Relaxed structures: SnC

A uniaxial stress strained SnC along [110]. Positive strain is tensile. The atoms and the rest of the lattice relaxed, so that the only stress is the imposed one.

SnC (F-43m), -1.6% uniaxial strain along [110], relaxed in PBEsol (Quantum ESPRESSO):
{"group": "Imm2", "cell": {"a": 3.502, "b": 3.557, "c": 5.073}, "sites": [["C", "2a", 0, 0, 0.0011], ["Sn", "2b", 0, 0.5, 0.2489]]}

SnC (F-43m), -0.8% uniaxial strain along [110], relaxed in PBEsol (Quantum ESPRESSO):
{"group": "Imm2", "cell": {"a": 3.53, "b": 3.559, "c": 5.055}, "sites": [["C", "2a", 0, 0, 0.0006], ["Sn", "2b", 0, 0.5, 0.2494]]}

SnC (F-43m), +0.8% uniaxial strain along [110], relaxed in PBEsol (Quantum ESPRESSO):
{"group": "Imm2", "cell": {"a": 3.561, "b": 3.587, "c": 5.016}, "sites": [["C", "2a", 0, 0, 0.0005], ["Sn", "2b", 0, 0.5, 0.2495]]}

SnC (F-43m), +1.6% uniaxial strain along [110], relaxed in PBEsol (Quantum ESPRESSO):
{"group": "Imm2", "cell": {"a": 3.563, "b": 3.616, "c": 4.996}, "sites": [["C", "2a", 0, 0, 0.001], ["Sn", "2b", 0, 0.5, 0.249]]}

SnC (F-43m), +1.6% uniaxial strain along [110], other dimensions held, relaxed in PBEsol (Quantum ESPRESSO):
{"group": "Imm2", "cell": {"a": 3.559, "b": 3.616, "c": 5.033}, "sites": [["C", "2a", 0, 0, 0.9989], ["Sn", "2b", 0, 0.5, 0.7511]]}
